In2Br5Cl (P1)

This crystal was derived from InCl3 (C2/m) by replacing 83.3% of the Cl by Br in an ordered pattern.

Method
VASP relaxed the cell in HSE06+D3, with PBE PAW potentials (Cl, Br, In_d), a 450 eV cutoff, Gaussian smearing of 0.02 eV, 25% exact exchange screened at 0.2 1/Å, and energies, forces and stresses corrected to twice the k-points along each axis by r2SCAN's change. A copy was also relaxed with r2SCAN+D3(BJ) (our DFT code).

Computing times, on virtual CPUs of a shared AMD EPYC server
Method | k-points | One run
HSE06+D3 (VASP) | 2×2×2 | not given
r2SCAN+D3(BJ) (our DFT code) | 5×5×4 | 1.9 min on 1 CPU
r2SCAN+D4 (our DFT code) | 5×5×4 | 59 s on 1 CPU
One run is the wall time to compute the 8-atom cell from scratch, at fixed geometry with those k-points, plus any analysis of its bands, orbitals and charges, which differs between methods. Semilocal runs correct the energies, forces and stresses of HSE06+D3 (VASP) for a coarse k-mesh, and a single run's time leaves them out.

The formation energy's elemental references include the Br2 molecule. HSE06+D3 (VASP): In tests on layered crystals, this functional mostly had a layer's own lattice within 1%, but put the layers 2 to 3% too far apart. The HSE06+D3 k-mesh is coarse, which can put its gap about 0.1 eV off.

Properties
Band gap (eV): HSE06+D3 gives 3.95, r2SCAN+D3(BJ) gives 3.18
Formation energy (eV/atom): r2SCAN+D3(BJ) gives −1.264
Volume per atom (Å³): HSE06+D3 gives 31.86, r2SCAN+D3(BJ) gives 30.63

In HSE06+D3 the gap is nearly direct; the valence edge is mainly Br p; the conduction edge is mainly In s and Br p. rVV10 in our DFT code disagrees on the band gap, giving 2.05 eV.

Stability
At 0 K, HSE06+D3 finds no imaginary vibration at the zone centre.

Structure
The crystal is triclinic (P1). Its primitive cell in JSON:
{"lattice_angstrom": [[3.3962, -5.876, 0.0148], [3.3195, 5.8317, 0.0017], [-2.1656, 0.0078, 6.4784]], "species": ["Br", "Br", "Br", "Br", "Br", "Cl", "In", "In"], "fractional": [[0.2187, 0.2218, 0.2437], [0.7742, 0.7724, 0.763], [0.0745, 0.4241, 0.7624], [0.5747, 0.9315, 0.2411], [0.4259, 0.0788, 0.7663], [0.9348, 0.5706, 0.2202], [0.8324, 0.1678, 0.0013], [0.1647, 0.833, 0.002]]}